Relaxed structures: Sr2Rh4CuSb3

In Sr2Rh4CuSb3, one Rh atom in 12 (site 1 of 3) was replaced by Co, Pt or Au. All runs used one cell of 30 atoms, in which the atoms and the lattice relaxed.

Sr2Rh4CuSb3 (C222), relaxed in PBEsol:
{"group": "C222", "cell": {"a": 6.117, "b": 6.123, "c": 10.89}, "sites": [["Cu", "2c", 0, 0.5, 0.5], ["Rh", "2a", 0, 0, 0], ["Rh", "2b", 0, 0.5, 0], ["Rh", "4k", 0.25, 0.25, 0.6278], ["Sb", "2d", 0, 0, 0.5], ["Sb", "4k", 0.25, 0.25, 0.8653], ["Sr", "4k", 0.25, 0.25, 0.2618]]}

Sr2Rh4CuSb3 (C222), relaxed in r2SCAN:
{"group": "C222", "cell": {"a": 6.208, "b": 6.214, "c": 10.833}, "sites": [["Cu", "2c", 0, 0.5, 0.5], ["Rh", "2a", 0, 0, 0], ["Rh", "2b", 0, 0.5, 0], ["Rh", "4k", 0.25, 0.25, 0.6259], ["Sb", "2d", 0, 0, 0.5], ["Sb", "4k", 0.25, 0.25, 0.8658], ["Sr", "4k", 0.25, 0.25, 0.2608]]}

Co substituting for Rh (site 1 of 3) in Sr2Rh4CuSb3 (C222), 1 in 12, spin-polarized, relaxed in PBEsol:
{"group": "C222", "cell": {"a": 6.115, "b": 18.366, "c": 10.837}, "sites": [["Co", "2a", 0, 0, 0], ["Cu", "2c", 0, 0.5, 0.5], ["Cu", "4h", 0, 0.1671, 0.5], ["Rh", "2b", 0, 0.5, 0], ["Rh", "4g", 0, 0.1672, 0], ["Rh", "4g", 0, 0.3357, 0], ["Rh", "4k", 0.25, 0.25, 0.371], ["Rh", "8l", 0.2494, 0.0834, 0.628], ["Sb", "2d", 0, 0, 0.5], ["Sb", "4h", 0, 0.333, 0.5], ["Sb", "4k", 0.25, 0.25, 0.1328], ["Sb", "8l", 0.2405, 0.0803, 0.8676], ["Sr", "4k", 0.25, 0.25, 0.7414], ["Sr", "8l", 0.2458, 0.4164, 0.2611]]}

Co substituting for Rh (site 1 of 3) in Sr2Rh4CuSb3 (C222), 1 in 12, spin-polarized, relaxed in r2SCAN (doubtful):
{"group": "C222", "cell": {"a": 6.244, "b": 18.88, "c": 10.631}, "sites": [["Co", "2a", 0, 0, 0], ["Cu", "2c", 0, 0.5, 0.5], ["Cu", "4h", 0, 0.1669, 0.5], ["Rh", "2b", 0, 0.5, 0], ["Rh", "4g", 0, 0.1691, 0], ["Rh", "4g", 0, 0.3356, 0], ["Rh", "4k", 0.25, 0.25, 0.3758], ["Rh", "8l", 0.2493, 0.0835, 0.6238], ["Sb", "2d", 0, 0, 0.5], ["Sb", "4h", 0, 0.3334, 0.5], ["Sb", "4k", 0.25, 0.25, 0.1322], ["Sb", "8l", 0.2407, 0.0809, 0.8693], ["Sr", "4k", 0.25, 0.25, 0.7427], ["Sr", "8l", 0.2461, 0.4169, 0.2579]]}

Pt substituting for Rh (site 1 of 3) in Sr2Rh4CuSb3 (C222), 1 in 12, relaxed in PBEsol:
{"group": "C222", "cell": {"a": 6.135, "b": 18.364, "c": 10.898}, "sites": [["Cu", "2c", 0, 0.5, 0.5], ["Cu", "4h", 0, 0.167, 0.5], ["Pt", "2a", 0, 0, 0], ["Rh", "2b", 0, 0.5, 0], ["Rh", "4g", 0, 0.1657, 0], ["Rh", "4g", 0, 0.333, 0], ["Rh", "4k", 0.25, 0.25, 0.3715], ["Rh", "8l", 0.249, 0.4164, 0.6264], ["Sb", "2d", 0, 0, 0.5], ["Sb", "4h", 0, 0.3327, 0.5], ["Sb", "4k", 0.25, 0.25, 0.1344], ["Sb", "8l", 0.2444, 0.4156, 0.8626], ["Sr", "4k", 0.25, 0.25, 0.7381], ["Sr", "8l", 0.2471, 0.0834, 0.2621]]}

Pt substituting for Rh (site 1 of 3) in Sr2Rh4CuSb3 (C222), 1 in 12, relaxed in r2SCAN:
{"group": "C222", "cell": {"a": 6.254, "b": 18.645, "c": 10.801}, "sites": [["Cu", "2c", 0, 0.5, 0.5], ["Cu", "4h", 0, 0.1671, 0.5], ["Pt", "2a", 0, 0, 0], ["Rh", "2b", 0, 0.5, 0], ["Rh", "4g", 0, 0.1659, 0], ["Rh", "4g", 0, 0.3332, 0], ["Rh", "4k", 0.25, 0.25, 0.3738], ["Rh", "8l", 0.2492, 0.4164, 0.6239], ["Sb", "2d", 0, 0, 0.5], ["Sb", "4h", 0, 0.3327, 0.5], ["Sb", "4k", 0.25, 0.25, 0.1335], ["Sb", "8l", 0.2447, 0.416, 0.8634], ["Sr", "4k", 0.25, 0.25, 0.7397], ["Sr", "8l", 0.2473, 0.0834, 0.2606]]}

Au substituting for Rh (site 1 of 3) in Sr2Rh4CuSb3 (C222), 1 in 12, relaxed in PBEsol:
{"group": "C222", "cell": {"a": 6.188, "b": 18.428, "c": 10.852}, "sites": [["Au", "2a", 0, 0, 0], ["Cu", "2c", 0, 0.5, 0.5], ["Cu", "4h", 0, 0.168, 0.5], ["Rh", "2b", 0, 0.5, 0], ["Rh", "4g", 0, 0.1656, 0], ["Rh", "4g", 0, 0.3337, 0], ["Rh", "4k", 0.25, 0.25, 0.371], ["Rh", "8l", 0.2486, 0.4158, 0.6232], ["Sb", "2d", 0, 0, 0.5], ["Sb", "4h", 0, 0.3316, 0.5], ["Sb", "4k", 0.25, 0.25, 0.133], ["Sb", "8l", 0.238, 0.4145, 0.8595], ["Sr", "4k", 0.25, 0.25, 0.7393], ["Sr", "8l", 0.2449, 0.0838, 0.2629]]}

Au substituting for Rh (site 1 of 3) in Sr2Rh4CuSb3 (C222), 1 in 12, relaxed in r2SCAN (doubtful: it relaxed to a cell whose proportions differ from the given one's by over 8%):
{"group": "C222", "cell": {"a": 6.246, "b": 19.558, "c": 10.454}, "sites": [["Au", "2a", 0, 0, 0], ["Cu", "2c", 0, 0.5, 0.5], ["Cu", "4h", 0, 0.1655, 0.5], ["Rh", "2b", 0, 0.5, 0], ["Rh", "4g", 0, 0.1727, 0], ["Rh", "4g", 0, 0.3313, 0], ["Rh", "4k", 0.25, 0.25, 0.3846], ["Rh", "8l", 0.2498, 0.0829, 0.6206], ["Sb", "2d", 0, 0, 0.5], ["Sb", "4h", 0, 0.335, 0.5], ["Sb", "4k", 0.25, 0.25, 0.1375], ["Sb", "8l", 0.244, 0.4122, 0.8666], ["Sr", "4k", 0.25, 0.25, 0.7381], ["Sr", "8l", 0.2478, 0.0826, 0.2564]]}
